Computed properties of Sr3Au2Al7 (R-3m)

The starting structure is a calculated one from the Alexandria database (agm002196625).

How was it computed?
Structure relaxed by PBEsol in our DFT code. Also run on that structure: the hybrid HSE06 (our DFT code). Relaxed separately: the machine-learned potential PET-OMat-S.

Computing times, on virtual CPUs of a shared Intel Xeon server
Method | k-points | One run
PBEsol (our DFT code) | 7×7×4 | 2.4 min on 2 CPUs
r2SCAN (VASP) | 7×7×4 | not given
rMS-RPBEl (VASP) | 7×7×4 | not given
HSE06 (our DFT code) | 7×7×4 | 1.8 min on 8 CPUs
PET-OMat-S | n/a | 1.5 s on 1 CPU
One run is the wall time to compute the 12-atom cell from scratch, at fixed geometry with those k-points, plus any analysis of its bands, orbitals and charges, which differs between methods.

HSE06 tends to make a metal's bands too wide and its moments too large, so a GGA is often nearer to measurement. The density of states is a broadened average over interpolated bands, and can be 20% or more from the value at the Fermi level itself.

Where are the atoms?
Trigonal, R-3m (No. 166, hexagonal axes), with a = 5.748 Å, c = 26.776 Å
Al 3b (0, 0, 1/2), 18h (0.5033, 0.0067, 0.0788)
Sr 3a (0, 0, 0), 6c (0, 0, 0.1439)
Au 6c (0, 0, 0.3363)

What does the calculation predict?
Property | Method and value
Formation energy (eV/atom) | PBEsol gives −0.424, PET-OMat-S gives −0.413
Volume per atom (Å³) | PBEsol gives 21.28, PET-OMat-S gives 22.01
Bulk modulus (GPa) | PBEsol gives 65, PET-OMat-S gives 57
Density of states within 0.4 eV of E_F (states/eV per atom) | PBEsol gives 0.42, HSE06 gives 0.34
Shear modulus (GPa) | PBEsol gives 43, PET-OMat-S gives 37
Debye temperature from elasticity (K) | PBEsol gives 332, PET-OMat-S gives 312
Highest phonon at Γ (cm⁻¹) | PBEsol gives 324, PET-OMat-S gives 291

It has no band gap in PBEsol. It has none in HSE06 either.

What is known of its stability?
At 0 K, PBEsol finds no imaginary vibration at the zone centre.